Relaxed structures: Ba2Ag4InSn3

One point defect at a time was put into Ba2Ag4InSn3: Ag vacancy (site 2 of 3); Sn vacancy (5-fold site); In-on-Ba antisite. The perfect cell has 30 atoms. Its lattice was held, and the atoms relaxed.

A neutral Ag vacancy (site 2 of 3) in Ba2Ag4InSn3 (P-4m2), 30-atom cell, relaxed in r2SCAN:
{"group": "C222", "cell": {"a": 6.817, "b": 20.451, "c": 11.525}, "sites": [["Ag", "2b", 0, 0.5, 0], ["Ag", "4g", 0, 0.1712, 0], ["Ag", "4g", 0, 0.3264, 0], ["Ag", "4k", 0.25, 0.25, 0.6235], ["Ag", "8l", 0.2493, 0.0813, 0.3583], ["Ba", "4k", 0.25, 0.25, 0.25], ["Ba", "8l", 0.248, 0.0821, 0.7647], ["In", "2d", 0, 0, 0.5], ["In", "4h", 0, 0.3386, 0.5], ["Sn", "2c", 0, 0.5, 0.5], ["Sn", "4h", 0, 0.1623, 0.5], ["Sn", "4k", 0.25, 0.25, 0.8647], ["Sn", "8l", 0.2494, 0.0853, 0.1149]]}

A neutral Ag vacancy (site 2 of 3) in Ba2Ag4InSn3 (P-4m2), 30-atom cell, relaxed in PBEsol:
{"group": "C222", "cell": {"a": 6.734, "b": 20.201, "c": 11.364}, "sites": [["Ag", "2b", 0, 0.5, 0], ["Ag", "4g", 0, 0.172, 0], ["Ag", "4g", 0, 0.3275, 0], ["Ag", "4k", 0.25, 0.25, 0.624], ["Ag", "8l", 0.2488, 0.0813, 0.3576], ["Ba", "4k", 0.25, 0.25, 0.2496], ["Ba", "8l", 0.2494, 0.4175, 0.7634], ["In", "2d", 0, 0, 0.5], ["In", "4h", 0, 0.3382, 0.5], ["Sn", "2c", 0, 0.5, 0.5], ["Sn", "4h", 0, 0.1625, 0.5], ["Sn", "4k", 0.25, 0.25, 0.8644], ["Sn", "8l", 0.2436, 0.0839, 0.114]]}

A neutral Sn vacancy (5-fold site) in Ba2Ag4InSn3 (P-4m2), 30-atom cell, relaxed in r2SCAN:
29
Lattice="-4.8204 -4.8204 0 -9.6408 4.8204 0 0 0 -11.5248" pbc="T T T"
Ag -9.573 0.229 -11.513
Ag -7.466 2.345 -11.52
Ag -11.816 2.476 -11.52
Ag -9.709 4.592 -11.513
Sn -12.051 0 -10.253
Sn -7.201 -0.023 -10.054
Sn -2.44 0.023 -10.054
Ba -9.626 -2.413 -8.77
Ba -4.835 -2.407 -8.77
Ba -9.641 2.41 -8.662
Ag -12.051 0 -7.444
Ag -7.238 0.008 -7.261
Ag -2.403 -0.008 -7.261
Sn -4.771 -4.745 -5.773
In -2.5 -2.465 -5.786
Sn -9.69 -0.075 -5.773
In -7.141 2.465 -5.786
In -7.231 -2.41 -5.705
Sn -4.82 0 -5.718
Ag -9.641 2.41 -4.477
Ag -4.828 -2.402 -4.138
Ag -4.813 2.402 -4.138
Ba -7.245 0.014 -2.793
Ba -2.395 -0.014 -2.793
Ba -12.051 0 -2.721
Sn -4.75 -2.46 -1.36
Sn -9.711 -2.36 -1.36
Ag -7.231 -2.41 -0.011
Ag -4.82 0 -0.007

A neutral Sn vacancy (5-fold site) in Ba2Ag4InSn3 (P-4m2), 30-atom cell, relaxed in PBEsol:
29
Lattice="-4.7613 -4.7613 0 -9.5227 4.7613 0 0 0 -11.3645" pbc="T T T"
Sn -11.903 0 -10.083
Sn -7.122 -0.012 -9.936
Sn -2.401 0.012 -9.936
Ba -9.517 -2.374 -8.661
Ba -4.767 -2.388 -8.661
Ba -9.523 2.381 -8.538
Ag -11.903 0 -7.307
Ag -7.144 0.002 -7.185
Ag -2.378 -0.002 -7.185
Sn -4.734 -4.71 -5.682
In -2.443 -2.411 -5.694
Sn -9.55 -0.051 -5.682
In -7.079 2.411 -5.694
In -7.142 -2.381 -5.633
Sn -4.761 0 -5.643
Ag -9.523 2.381 -4.302
Ag -4.765 -2.377 -4.07
Ag -4.758 2.377 -4.07
Ba -11.903 0 -2.702
Ba -7.156 0.011 -2.744
Ba -2.367 -0.011 -2.744
Sn -4.669 -2.454 -1.312
Sn -9.615 -2.308 -1.312
Ag -7.142 -2.381 -0.016
Ag -4.761 0 -0.011
Ag -9.478 0.291 -0.028
Ag -7.443 2.339 -0.037
Ag -11.603 2.423 -0.037
Ag -9.567 4.47 -0.028

A neutral In-on-Ba antisite in Ba2Ag4InSn3 (P-4m2), 30-atom cell, relaxed in r2SCAN:
30
Lattice="-4.8204 -4.8204 0 -9.6408 4.8204 0 0 0 -11.5248" pbc="T T T"
Ag -7.231 -2.41 -11.516
Ag -4.82 0 -11.502
Ag -9.593 0.091 -11.51
Ag -7.317 2.363 -11.515
Ag -11.964 2.458 -11.515
Ag -9.688 4.729 -11.51
Sn -12.051 0 -10.131
Sn -7.226 -0.008 -10.016
Sn -2.415 0.008 -10.016
In -9.641 2.41 -8.974
Ba -9.654 -2.392 -8.715
Ba -4.807 -2.428 -8.715
Ag -12.051 0 -7.353
Ag -7.211 -0.03 -7.252
Ag -2.429 0.03 -7.252
Sn -14.441 0.012 -5.8
Sn -9.661 -0.012 -5.8
In -12.028 2.399 -5.8
In -7.254 2.422 -5.8
In -7.231 -2.41 -5.705
Sn -4.82 0 -5.718
Ag -9.641 2.41 -4.285
Ag -9.648 -2.399 -4.18
Ag -4.813 -2.421 -4.18
Ba -12.051 0 -2.777
Ba -7.221 -0.006 -2.8
Ba -2.419 0.006 -2.8
Sn -9.641 2.41 -1.543
Sn -9.668 -2.384 -1.381
Sn -4.793 -2.436 -1.381

A neutral In-on-Ba antisite in Ba2Ag4InSn3 (P-4m2), 30-atom cell, relaxed in PBEsol:
30
Lattice="-4.7613 -4.7613 0 -9.5227 4.7613 0 0 0 -11.3645" pbc="T T T"
Ag -7.142 -2.381 -11.361
Ag -7.236 2.331 -11.352
Ag -11.809 2.43 -11.352
Ag -4.761 0 -11.349
Ag -9.473 0.099 -11.347
Ag -9.572 4.663 -11.347
Sn -11.903 0 -9.989
Sn -7.13 -0.014 -9.876
Sn -2.392 0.014 -9.876
In -9.523 2.381 -8.772
Ba -9.537 -2.361 -8.596
Ba -4.747 -2.4 -8.596
Ag -11.903 0 -7.255
Ag -7.116 -0.032 -7.159
Ag -2.407 0.032 -7.159
Sn -14.27 0.006 -5.73
Sn -9.537 -0.006 -5.73
In -11.886 2.371 -5.722
In -7.159 2.39 -5.722
In -7.142 -2.381 -5.627
Sn -4.761 0 -5.636
Ag -9.523 2.381 -4.229
Ag -9.531 -2.367 -4.118
Ag -4.753 -2.394 -4.118
Ba -11.903 0 -2.751
Ba -7.131 -0.006 -2.767
Ba -2.391 0.006 -2.767
Sn -9.523 2.381 -1.534
Sn -4.727 -2.415 -1.363
Sn -9.557 -2.346 -1.363
